Relaxed structures: SnSi7

In SnSi7, every Sn atom was replaced by C, Ge or Pb. Each began in the structure of SnSi7, and the atoms and the lattice relaxed within its symmetry.

SnSi7 (Amm2), relaxed in WC (GPAW):
{"group": "Amm2", "cell": {"a": 3.935, "b": 7.886, "c": 11.161}, "sites": [["Si", "2a", 0, 0, 0.7493], ["Si", "2b", 0.5, 0, 0.3885], ["Si", "2b", 0.5, 0, 0.8741], ["Si", "4d", 0, 0.2377, 0.619], ["Si", "4e", 0.5, 0.2498, 0.0002], ["Sn", "2a", 0, 0, 0.2496]]}

SnSi7 (Amm2), relaxed in LDA (CP2K):
{"group": "Amm2", "cell": {"a": 3.899, "b": 7.808, "c": 11.048}, "sites": [["Si", "2a", 0, 0, 0.7493], ["Si", "2b", 0.5, 0, 0.3875], ["Si", "2b", 0.5, 0, 0.8742], ["Si", "4d", 0, 0.2384, 0.6194], ["Si", "4e", 0.5, 0.25, 0.5002], ["Sn", "2a", 0, 0, 0.2499]]}

PbSi7 (Amm2), relaxed in r2SCAN (VASP):
{"group": "Amm2", "cell": {"a": 3.957, "b": 7.944, "c": 11.263}, "sites": [["Pb", "2a", 0, 0, 0.249], ["Si", "2a", 0, 0, 0.749], ["Si", "2b", 0.5, 0, 0.392], ["Si", "2b", 0.5, 0, 0.8741], ["Si", "4d", 0, 0.2342, 0.6175], ["Si", "4e", 0.5, 0.2494, 0.5004]]}

PbSi7 (Amm2), relaxed in PBEsol (VASP):
{"group": "Amm2", "cell": {"a": 3.943, "b": 7.938, "c": 11.25}, "sites": [["Pb", "2a", 0, 0, 0.2485], ["Si", "2a", 0, 0, 0.7491], ["Si", "2b", 0.5, 0, 0.3929], ["Si", "2b", 0.5, 0, 0.8741], ["Si", "4d", 0, 0.2337, 0.6174], ["Si", "4e", 0.5, 0.2497, 0.0002]]}

PbSi7 (Amm2), relaxed in WC (GPAW):
{"group": "Amm2", "cell": {"a": 3.948, "b": 7.941, "c": 11.244}, "sites": [["Pb", "2a", 0, 0, 0.2486], ["Si", "2a", 0, 0, 0.7492], ["Si", "2b", 0.5, 0, 0.3926], ["Si", "2b", 0.5, 0, 0.8742], ["Si", "4d", 0, 0.2339, 0.6175], ["Si", "4e", 0.5, 0.2499, 0.0003]]}

PbSi7 (Amm2), relaxed in LDA (CP2K):
{"group": "Amm2", "cell": {"a": 3.914, "b": 7.845, "c": 11.108}, "sites": [["Pb", "2a", 0, 0, 0.2495], ["Si", "2a", 0, 0, 0.7492], ["Si", "2b", 0.5, 0, 0.3904], ["Si", "2b", 0.5, 0, 0.8742], ["Si", "4d", 0, 0.2357, 0.6181], ["Si", "4e", 0.5, 0.2499, 0.5003]]}

GeSi7 (Amm2), held on the lattice of SnSi7, relaxed in r2SCAN (VASP):
{"group": "Amm2", "cell": {"a": 3.943, "b": 7.896, "c": 11.17}, "sites": [["Ge", "2a", 0, 0, 0.2501], ["Si", "2a", 0, 0, 0.7498], ["Si", "2b", 0.5, 0, 0.3778], ["Si", "2b", 0.5, 0, 0.8749], ["Si", "4d", 0, 0.2472, 0.6237], ["Si", "4e", 0.5, 0.2498, 0.5]]}

GeSi7 (Amm2), held on the lattice of SnSi7, relaxed in PBEsol (VASP):
{"group": "Amm2", "cell": {"a": 3.937, "b": 7.886, "c": 11.146}, "sites": [["Ge", "2a", 0, 0, 0.25], ["Si", "2a", 0, 0, 0.7499], ["Si", "2b", 0.5, 0, 0.3777], ["Si", "2b", 0.5, 0, 0.8749], ["Si", "4d", 0, 0.2472, 0.6237], ["Si", "4e", 0.5, 0.2498, 0.5]]}
